Hexagonal InGaAsI from first principles

The starting structure is that of GaSe (P-6m2), with Se replaced by equal parts of As and I and half of the Ga replaced by In in one ordered arrangement.

We optimised the atoms and lattice with plane-wave rev-vdW-DF2 in VASP, keeping the symmetry.

Computing times, on virtual CPUs of a shared server
Method | k-points | One run
rev-vdW-DF2 (VASP) | 11×11×2 | 3.3 min on 12 CPUs
One run is the wall time to compute the 8-atom cell from scratch, at fixed geometry with those k-points, plus any analysis of its bands, orbitals and charges, which differs between methods.

A machine-learned potential finds that this structure, once disturbed, distorts and gains at least 130 meV per atom. The formation energy's elemental references include the I2 molecule.

Formation energy (eV/atom): rev-vdW-DF2 gives −0.210
Volume per atom (Å³): rev-vdW-DF2 gives 34.93

Local-orbital LDA in the program SIESTA disagrees on the volume per atom, giving 29.77 Å³.

data_InGaAsI
_symmetry_space_group_name_H-M 'P-6m2'
_symmetry_Int_Tables_number 187
_cell_length_a 4.066
_cell_length_b 4.066
_cell_length_c 19.519
_cell_angle_alpha 90
_cell_angle_beta 90
_cell_angle_gamma 120
loop_
_atom_site_label
_atom_site_fract_x
_atom_site_fract_y
_atom_site_fract_z
Ga1 0 0 0.0912
As1 0.6667 0.3333 0.1232
In1 0.6667 0.3333 0.3939
I1 0.3333 0.6667 0.2887